Relaxed structures: Ca3P2O8

In Ca3P2O8, a fraction x of the P atoms was replaced by As. Every composition used one cell of 13 atoms with 2 of these sites, and the atoms and the lattice relaxed.

Ca3P2O8 (R-3m), relaxed in PBE (CP2K):
{"group": "R-3m", "cell": {"a": 5.322, "c": 18.959}, "sites": [["Ca", "3a", 0, 0, 0], ["Ca", "6c", 0, 0, 0.2049], ["O", "6c", 0, 0, 0.324], ["O", "18h", 0.0131, 0.5065, 0.234], ["P", "6c", 0, 0, 0.4052]]}

Ca3AsPO8 (R3m), unstable to distortion according to a learned potential, relaxed in PBEsol (VASP):
{"group": "R3m", "cell": {"a": 5.37, "c": 18.7}, "sites": [["As", "3a", 0, 0, 0.5944], ["Ca", "3a", 0, 0, 0.0022], ["Ca", "3a", 0, 0, 0.2009], ["Ca", "3a", 0, 0, 0.7992], ["O", "3a", 0, 0, 0.3219], ["O", "3a", 0, 0, 0.6841], ["O", "9b", 0.1734, 0.3468, 0.5653], ["O", "9b", 0.1751, 0.3503, 0.0991], ["P", "3a", 0, 0, 0.4044]]}

Ca3AsPO8 (R3m), unstable to distortion according to a learned potential, relaxed in PBE (CP2K):
{"group": "R3m", "cell": {"a": 5.451, "c": 19.074}, "sites": [["As", "3a", 0, 0, 0.4057], ["Ca", "3a", 0, 0, 0.2026], ["Ca", "3a", 0, 0, 0.7967], ["Ca", "3a", 0, 0, 0.9977], ["O", "3a", 0, 0, 0.3172], ["O", "3a", 0, 0, 0.6768], ["O", "9b", 0.0118, 0.5059, 0.7678], ["O", "9b", 0.0192, 0.5096, 0.2348], ["P", "3a", 0, 0, 0.5956]]}

Ca3As2O8 (R-3m), unstable to distortion according to a learned potential, relaxed in PBEsol (VASP):
{"group": "R-3m", "cell": {"a": 5.489, "c": 18.797}, "sites": [["As", "6c", 0, 0, 0.4046], ["Ca", "3a", 0, 0, 0], ["Ca", "6c", 0, 0, 0.1983], ["O", "6c", 0, 0, 0.3147], ["O", "18h", 0.0076, 0.5038, 0.7673]]}
